Relaxed structures: BaPbTi2O6

Biaxial strain was applied to BaPbTi2O6 in the (001) plane. Positive strain is tensile. The atoms and the rest of the lattice relaxed, so that the only stress is the imposed one.

BaPbTi2O6 (I4mm), -0.8% biaxial strain in the (001) plane, relaxed in PBEsol (VASP):
{"group": "I4mm", "cell": {"a": 5.509, "c": 8.373}, "sites": [["Ba", "2a", 0, 0, 0.0285], ["O", "4b", 0, 0.5, 0.0022], ["O", "8c", 0.2452, 0.2452, 0.7556], ["Pb", "2a", 0, 0, 0.5594], ["Ti", "4b", 0, 0.5, 0.2877]]}

BaPbTi2O6 (I4mm), +0.8% biaxial strain in the (001) plane, relaxed in PBEsol (VASP):
{"group": "I4mm", "cell": {"a": 5.598, "c": 8.12}, "sites": [["Ba", "2a", 0, 0, 0.0265], ["O", "4b", 0, 0.5, 0.0062], ["O", "8c", 0.2449, 0.2449, 0.7574], ["Pb", "2a", 0, 0, 0.5546], ["Ti", "4b", 0, 0.5, 0.2835]]}

BaPbTi2O6 (I4mm), +1.6% biaxial strain in the (001) plane, relaxed in PBEsol (VASP):
{"group": "I4mm", "cell": {"a": 5.642, "c": 8.033}, "sites": [["Ba", "2a", 0, 0, 0.0261], ["O", "4b", 0, 0.5, 0.0075], ["O", "8c", 0.2448, 0.2448, 0.758], ["Pb", "2a", 0, 0, 0.5534], ["Ti", "4b", 0, 0.5, 0.2819]]}

BaPbTi2O6 (I4mm), +1.6% biaxial strain in the (001) plane, other dimensions held, relaxed in PBEsol (VASP):
{"group": "I4mm", "cell": {"a": 5.642, "c": 8.233}, "sites": [["Ba", "2a", 0, 0, 0.0284], ["O", "4b", 0, 0.5, 0.0029], ["O", "8c", 0.2443, 0.2443, 0.756], ["Pb", "2a", 0, 0, 0.5616], ["Ti", "4b", 0, 0.5, 0.2852]]}
